Relaxed structures: AuAgHg2

The amount of Pd in strained AuAgHg2 was varied, by putting it in place of one Au atom in cells of 32 and 16 atoms. In each cell the atoms and the lattice normal to the strained plane relaxed.

AuAgHg2 (Pmm2), under -1.5% of biaxial strain in the (001) plane (on the ordered crystal's own axes), relaxed in PBEsol:
{"group": "Pmm2", "cell": {"a": 3.012, "b": 4.671, "c": 5.314}, "sites": [["Ag", "1d", 0.5, 0.5, 0.1649], ["Au", "1c", 0.5, 0, 0.8385], ["Hg", "1a", 0, 0, 0.3234], ["Hg", "1b", 0, 0.5, 0.6732]]}

Pd substituting for Au in AuAgHg2 (Pmm2), under -1.5% of biaxial strain in the (001) plane (on the ordered crystal's own axes), 12.5% Pd, relaxed in PBEsol:
32
Lattice="-6.0229 -4.6709 5.2715 6.0229 -4.6709 -5.2715 6.0234 -4.6709 5.272" pbc="T T T"
Hg 6.005 -4.671 -3.53
Hg 9.038 -7.023 -1.756
Hg 3.018 -6.985 -1.68
Hg 6.018 -6.976 -1.683
Hg 3.018 -2.357 -1.68
Au 1.46 -4.671 -0.866
Pd 4.512 -4.671 -0.932
Ag 1.476 -7.011 0.869
Ag 4.519 -7.016 0.861
Ag 7.56 -7.011 0.87
Ag 1.476 -2.331 0.869
Hg 3.039 -4.671 1.588
Hg 5.998 -4.671 1.583
Hg 3.003 -9.342 1.682
Hg 6.034 -9.342 1.693
Hg 9.051 -9.342 1.749
Hg 0.012 -4.671 1.748
Hg 6.016 -11.699 3.516
Hg 3.016 -6.99 3.516
Hg 6.016 -6.985 3.516
Hg -0.005 -7.037 3.589
Au 1.558 -9.342 4.405
Au 4.523 -9.342 4.437
Au -4.557 -4.671 4.403
Au -1.494 -4.671 4.411
Au 1.536 -4.671 4.407
Au 4.508 -4.671 4.416
Ag 4.516 -11.67 6.147
Ag -1.504 -6.997 6.133
Ag 1.537 -7.002 6.141
Ag 4.516 -7.014 6.147
Hg 3.002 -9.342 7.022

Pd substituting for Au in AuAgHg2 (Pmm2), under -1.5% of biaxial strain in the (001) plane (on the ordered crystal's own axes), 25% Pd, relaxed in PBEsol:
{"group": "Fmm2", "cell": {"a": 9.342, "b": 12.046, "c": 10.447}, "sites": [["Ag", "8b", 0.25, 0.25, 0.2089], ["Ag", "8d", 0.2486, 0, 0.2081], ["Au", "4a", 0, 0, 0.0426], ["Au", "8c", 0, 0.2443, 0.0426], ["Hg", "8c", 0, 0.1231, 0.7791], ["Hg", "8c", 0, 0.125, 0.292], ["Hg", "16e", 0.2469, 0.1241, 0.4639], ["Pd", "4a", 0, 0, 0.5402]]}
